Relaxed structures: In3Al2P2As3

One point defect at a time was put into In3Al2P2As3: In-on-Al antisite (next to 3 As and 1 P); In-on-P antisite (next to 1 Al and 3 In); Al-on-In antisite (next to 4 As). The perfect cell has 30 atoms. Its lattice was held, and the atoms relaxed.

A neutral In-on-Al antisite (next to 3 As and 1 P) in In3Al2P2As3 (Cm), 30-atom cell, relaxed in PBE (VASP):
30
Lattice="6.2617 -3.6152 -0.0009 6.2628 3.617 -0.0005 -2.0891 1.2061 17.1167" pbc="T T T"
As 0.01 0.009 0.119
As 4.172 -0.013 0.119
As 8.345 0.004 0.118
In 0.018 0.014 2.769
In 4.172 -0.022 2.769
In 8.331 0.012 2.768
P 4.176 2.411 3.539
P 6.261 -1.203 3.684
P 8.348 2.412 3.684
Al 2.085 -1.204 6.059
Al 6.26 -1.203 6.059
In 4.172 2.413 6.083
As 4.172 -2.277 6.892
As 1.972 1.141 6.893
As 6.373 1.142 6.893
Al 4.175 -2.39 9.361
Al 2.07 1.195 9.361
Al 6.278 1.197 9.361
P 4.175 0.015 10.019
P 8.362 -0.006 10.012
P 6.251 3.61 10.019
In 4.174 0.01 12.602
In 8.357 -0.003 12.591
In 6.254 3.613 12.602
As 6.265 -1.202 13.589
As 4.171 2.414 13.614
As 8.35 2.408 13.589
In 6.267 -1.2 16.235
In 8.349 2.405 16.235
In 4.167 2.416 16.257

A neutral In-on-P antisite (next to 1 Al and 3 In) in In3Al2P2As3 (Cm), 30-atom cell, spin-polarized, relaxed in PBE (VASP):
30
Lattice="6.2617 -3.6152 -0.0009 6.2628 3.617 -0.0005 -2.0891 1.2061 17.1167" pbc="T T T"
As 4.194 -0.053 0.042
As 0.056 0.01 0.042
As 8.365 -0.008 0.108
In 4.216 -0.115 2.67
In 0.121 0.022 2.67
In 8.241 0.064 2.753
P 2.127 -1.191 3.687
P 6.27 -1.246 3.687
In 4.213 2.389 3.8
Al 2.061 -1.183 6.076
Al 6.23 -1.193 6.075
Al 4.113 2.447 6.383
As 4.143 -2.339 6.925
As 2.01 1.197 6.925
As 6.26 1.208 6.89
Al 4.157 -2.369 9.385
Al 2.044 1.2 9.385
Al 6.257 1.209 9.365
P 4.157 0.034 10.02
P 8.347 0.003 9.989
P 6.225 3.616 10.02
In 4.179 0.013 12.591
In 8.363 -0.006 12.552
In 6.254 3.607 12.591
As 6.279 -1.201 13.546
As 8.355 2.396 13.546
As 4.171 2.414 13.59
In 6.308 -1.193 16.178
In 4.19 2.403 16.222
In 8.363 2.366 16.178

A neutral Al-on-In antisite (next to 4 As) in In3Al2P2As3 (Cm), 30-atom cell, relaxed in PBE (VASP):
30
Lattice="6.2617 -3.6152 -0.0009 6.2628 3.617 -0.0005 -2.0891 1.2061 17.1167" pbc="T T T"
As 6.157 -3.555 0.081
As 4.175 -0.121 0.081
As 8.455 0.062 0.08
In -0.016 0.009 2.762
In 4.173 -0.019 2.76
In 8.366 0.012 2.76
P 2.075 -1.198 3.665
P 6.274 -1.197 3.659
P 4.175 2.397 3.659
Al 2.081 -1.201 6.05
Al 6.264 -1.201 6.042
Al 4.173 2.408 6.043
As 4.175 -2.41 6.829
As 2.085 1.21 6.841
As 6.257 1.206 6.841
Al 4.175 -2.411 9.331
Al 2.087 1.207 9.338
Al 6.261 1.206 9.338
P 0.009 -0.005 10.026
P 4.166 -0.006 10.025
P 8.351 0.012 10.025
In 0.029 -0.017 12.63
In 4.144 -0.018 12.63
In 8.35 0.037 12.629
As 6.262 -1.204 13.599
As 4.174 2.411 13.599
As 2.086 -1.204 13.771
Al 2.085 -1.204 16.286
In 6.26 -1.203 16.257
In 4.173 2.413 16.257
